Relaxed structures: WSSe

In WSSe, every W atom was replaced by Nb, Mo or Re. Each began in the structure of WSSe, and the atoms and the lattice relaxed within its symmetry.

ReSSe (P63mc), held on the lattice of WSSe, relaxed in PBE+D3(BJ) (VASP):
{"group": "P6_3mc", "cell": {"a": 3.216, "c": 12.436}, "sites": [["Re", "2b", "1/3", "2/3", 0.258], ["S", "2b", "1/3", "2/3", 0.877], ["Se", "2b", "1/3", "2/3", 0.615]]}
